Relaxed structures: WVS4

In a sheet of WVS4, a fraction x of the S atoms was replaced by Se. Every composition used one cell of 6 atoms with 4 of these sites, and the atoms and the in-plane lattice relaxed.

A sheet of WVSeS3, relaxed in PBEsol:
6
Lattice="-5.509 0 0 0 -3.1777 0 0 0 16.0879" pbc="T T F"
S -4.624 -1.589 6.535
S -1.788 0 6.51
V -0.958 -1.589 8.011
W -3.623 0 8.012
S -1.787 0 9.508
Se -4.621 -1.589 9.689

A sheet of WVSe2S2, relaxed in PBEsol:
6
Lattice="-5.561 0 0 0 -3.2097 0 0 0 16.133" pbc="T T F"
Se -4.663 -1.605 6.377
S -1.8 0 6.631
V -0.936 -1.605 8.069
W -3.689 0 8.056
S -4.663 -1.605 9.532
Se -1.814 0 9.733

A sheet of WVSe3S, relaxed in PBEsol:
6
Lattice="-5.626 0 0 0 -3.2428 0 0 0 16.1781" pbc="T T F"
Se -4.724 -1.621 6.419
S -1.817 0 6.61
W -3.687 0 8.046
V -0.992 -1.621 8.058
Se -4.718 -1.621 9.672
Se -1.833 0 9.729
